B3AlNSb3 (R3m)

This crystal was modelled from Ga3AlPSb3 (R3m; itself made from GaSb by substitution) by replacing Ga by B, then replacing P by N.

We optimised the atoms and lattice with plane-wave r2SCAN in our DFT code, keeping the symmetry. For comparison we relaxed it with the hybrid HSE06 (our DFT code), PBEsol (our DFT code) and the machine-learned potential PET-OMAD-S.

Computing times, on virtual CPUs of a shared AMD EPYC server
Method | k-points | One run
r2SCAN (our DFT code) | 10×10×10 | 1.9 min on 1 CPU
PBEsol (our DFT code) | 10×10×10 | 79 s on 1 CPU
rSCAN (VASP) | 10×10×10 | not given
TM (VASP) | 10×10×10 | not given
HSE06 (our DFT code) | 8×8×8 | 57 s on 8 CPUs
HSEsol (our DFT code) | 8×8×8 | 59 s on 8 CPUs
PET-OMAD-S | n/a | under 1 s on 1 CPU
One run is the wall time to compute the 8-atom cell from scratch, at fixed geometry with those k-points, plus any analysis of its bands, orbitals and charges, which differs between methods.

A machine-learned potential finds that this structure, once disturbed, distorts and gains at least 459 meV per atom. HSE06 tends to make a metal's bands too wide and its moments too large, so a GGA is often nearer to measurement. The density of states is a broadened average over interpolated bands, and can be 20% or more from the value at the Fermi level itself.

Formation energy (eV/atom): r2SCAN gives 0.638, HSE06 gives 0.690, PBEsol gives 0.647, PET-OMAD-S gives 0.623
Volume per atom (Å³): r2SCAN gives 17.16, HSE06 gives 16.92, PBEsol gives 16.72, PET-OMAD-S gives 16.64
Density of states at E_F (states/eV per atom): r2SCAN gives 0.24, HSE06 gives 0.23, PBEsol gives 0.30
Highest phonon at Γ (cm⁻¹): r2SCAN gives 828, PBEsol gives 780, PET-OMAD-S gives 797

It has no band gap in r2SCAN. It has none in HSE06 or HSEsol either.

At 0 K, r2SCAN finds it unstable, with imaginary vibration at the zone centre (down to 368i cm⁻¹). In r2SCAN it is unstable against its elements.

The crystal is trigonal (R3m). Its primitive cell in extended XYZ format, in Å:
8
Lattice="1.8211 3.1543 0 -1.8211 3.1543 0 0 -2.1029 11.9522" pbc="T T T"
Al 0 2.103 6.643
N 0 2.103 8.45
B 0 4.206 11.783
B 0 4.206 2.881
B 0 0 8.774
Sb 0 0 2.096
Sb 0 4.206 5.134
Sb 0 0 11.011